Computed properties of Pd8InSn2 (C2/m)

Pd8InSn2 was modelled from Au8InSn2 (C2/m) by replacing Au by Pd.

Method
PBEsol: plane-wave DFT, gave the structure
HSE06: hybrid DFT, relaxed for itself
r2SCAN: meta-GGA DFT, relaxed for itself
HSE03: hybrid DFT, relaxed for itself

Computing times, on virtual CPUs of a shared AMD EPYC server
Method | k-points | One run
PBEsol | 7×5×7 | 72 s on 1 CPU
r2SCAN | 7×5×7 | 69 s on 1 CPU
HSE03 | 7×5×7 | 58 s on 12 CPUs
HSE06 | 7×5×7 | 74 s on 12 CPUs
One run is the wall time to compute the 11-atom cell from scratch, at fixed geometry with those k-points, plus any analysis of its bands, orbitals and charges, which differs between methods.

HSE06 tends to make a metal's bands too wide and its moments too large, so a GGA is often nearer to measurement. HSE03 tends to make a metal's bands too wide and its moments too large, so a GGA is often nearer to measurement. HSE03 is the screened hybrid HSE with about the range that was first printed for it, which is shorter than HSE06's. The density of states is a broadened average over interpolated bands, and can be 20% or more from the value at the Fermi level itself.

Structure
{"space_group": "C2/m (No. 12)", "abc_angstrom": [14.315, 4.085, 6.349], "angles": [90, 108.38, 90], "sites": [["In", "2a", 0, 0, 0], ["Sn", "4i", 0.2889, 0, 0.3356], ["Pd", "4i", 0.0926, 0, 0.4603], ["Pd", "4i", 0.8249, 0, 0.0793], ["Pd", "4i", 0.6514, 0, 0.2145], ["Pd", "4i", 0.4639, 0, 0.2673]]}

Properties
Property | Method and value
Formation energy (eV/atom) | PBEsol gives −0.478, HSE06 gives −0.643, r2SCAN gives −0.472
Volume per atom (Å³) | PBEsol gives 16.01, HSE06 gives 16.39, r2SCAN gives 16.40, HSE03 gives 16.43
Bulk modulus (GPa) | PBEsol gives 159, r2SCAN gives 143
Density of states within 0.4 eV of E_F (states/eV per atom) | PBEsol gives 0.46, HSE06 gives 0.33, r2SCAN gives 0.41, HSE03 gives 0.35
Shear modulus (GPa) | PBEsol gives 40, r2SCAN gives 36
Debye temperature from elasticity (K) | PBEsol gives 250, r2SCAN gives 238
Highest phonon at Γ (cm⁻¹) | PBEsol gives 213, r2SCAN gives 207

It has no band gap in PBEsol. It has none in HSE03 or HSE06 either. The machine-learned potential PET-OMat-S has no result, as it relaxes the parent to another structure.

Stability
At 0 K, PBEsol finds no imaginary vibration at the zone centre.